Trigonal EuAl2B2O7 from first principles

The starting structure is that of CaAl2B2O7 (R-3c), with Ca replaced by Eu.

VASP relaxed the atoms and the lattice in PBE+U, with PBE PAW potentials (B, O, Al, Eu), a 520 eV cutoff, Gaussian smearing of 0.05 eV, U = 6 eV on Eu f and 5×5×5 k-points along the computed cell's own vectors. The spins are collinear and spin–orbit coupling is left out, so no moment has an orbital part. An atom's moment is the part within a sphere round it, so the atoms' moments needn't add up to the cell's. In a test, a search of spin orders like the one below ended with antiparallel spins for three in four known antiferromagnets, and with parallel ones for seven in eight ferromagnets.

Computing times, on virtual CPUs of a shared server
Method | k-points | Work | Runs | Total CPU time
PBE+U (VASP) | 5×5×5 | 1 cell of 24 atoms, relaxed | 3 | 2.6 h
A total includes any relaxation, mostly from another method's geometry, and further runs for band edges, spin states, other properties or references, whose cells and meshes can differ.

The PBE+U formation energy is against the pure elements, each relaxed by the same method. It includes the fitted corrections of Wang et al. (2021) that the Materials Project uses: −0.687 eV for each O. In a test on known compounds, such values lay typically 0.05 eV per atom from measured enthalpies, and over 0.18 in one case of ten. It doesn't show whether the crystal is stable against other compounds.

The crystal is trigonal, R-3c (No. 167, hexagonal axes), with a = 4.959 Å, c = 48.650 Å. These and the sites are of the conventional cell, and the computed one has 24 atoms.

Element | Site | Position | Spin moment in PBE+U (μB)
B | 12c | 0, 0, 0.1324 | 0.00
O | 36f | 0.0297, 0.4231, 0.0330 | −0.01
O | 6a | 0, 0, 1/4 | 0.00
Al | 12c | 0, 0, 0.2153 | 0.00
Eu | 6b | 0, 0, 0 | 6.74

Net spin moment of the 24-atom cell: PBE+U gives 14.00 μB
Formation energy: PBE+U gives −3.246 eV/atom
Volume: PBE+U gives 14.39 Å³ per atom

In PBE+U the state given has parallel spins, and a gap at the computed k-points. Its spins started with sizes of 7 μB on Eu. The crystal was first relaxed from a start with parallel spins, and one other pattern of signs was then tried at that geometry. The first state is the one given. The other had antiparallel spins that cancel, and lay within 1 meV per atom of Eu of it, above or below. So small a difference leaves the true order open. The relaxation kept the symmetry of the atoms and their starting spins. Any distortions of under 0.02 Å were then averaged out.